Cs6AgAuS2 (P-6m2)

This crystal was derived from Cs3AuO (P63/mmc) by replacing 50% of the Au by Ag in an ordered pattern, then replacing O by S.

Structure relaxed by HSE06 in the program VASP. Relaxed separately: r2SCAN (VASP) and TM (VASP).

Computing times, on virtual CPUs of a shared Intel Xeon server
Method | k-points | One run
HSE06 (VASP) | 2×2×2 | 5.4 min on 8 CPUs
r2SCAN (VASP) | 4×4×4 | 5.5 min on 2 CPUs
TM (VASP) | 4×4×4 | 5.8 min on 16 CPUs
DD-r2SCANH (VASP) | 2×2×2 | 3.5 min on 6 CPUs
One run is the wall time to compute the 10-atom cell from scratch, at fixed geometry with those k-points, plus any analysis of its bands, orbitals and charges, which differs between methods. One run of DD-r2SCANH (VASP) leaves out the run for its permittivity. Semilocal runs correct the energies, forces and stresses of HSE06 (VASP) for a coarse k-mesh, and a single run's time leaves them out.

A machine-learned potential finds that this structure, once disturbed, distorts and gains at least 35 meV per atom. The formation energy's elemental references include the S8 molecule. TM is Tao and Mo's meta-GGA, which comes from an expansion of the density matrix. TM typically makes a semiconductor's gap 1.0 eV too narrow. The HSE06 k-mesh is coarse, which can put its gap about 0.05 eV off.

data_Cs6AgAuS2
_symmetry_space_group_name_H-M 'P-6m2'
_symmetry_Int_Tables_number 187
_cell_length_a 8.708
_cell_length_b 8.708
_cell_length_c 8.622
_cell_angle_alpha 90
_cell_angle_beta 90
_cell_angle_gamma 120
loop_
_atom_site_label
_atom_site_fract_x
_atom_site_fract_y
_atom_site_fract_z
S1 0 0 0.2506
Cs1 0.3265 0.1632 0.5
Cs2 0.1629 0.3259 0
Ag1 0.3333 0.6667 0.5
Au1 0.6667 0.3333 0

At 0 K, PBEsol in the program VASP finds a vibration that is very soft or unstable.

Band gap (eV): HSE06 gives 2.25, r2SCAN gives 1.95, TM gives 1.50
Formation energy (eV/atom): HSE06 gives −0.585, r2SCAN gives −0.653, TM gives −0.468
Volume per atom (Å³): HSE06 gives 56.63, r2SCAN gives 52.76, TM gives 49.47
Harmonic-mean electron mass (m_e): r2SCAN gives 0.586, TM gives 0.569
Harmonic-mean hole mass (m_e): TM gives 2.79

The hybrid DD-r2SCANH in the program VASP disagrees on the band gap, giving 3.16 eV. The machine-learned potential SevenNet-l3i5 has no result, as it relaxes the crystal to another structure.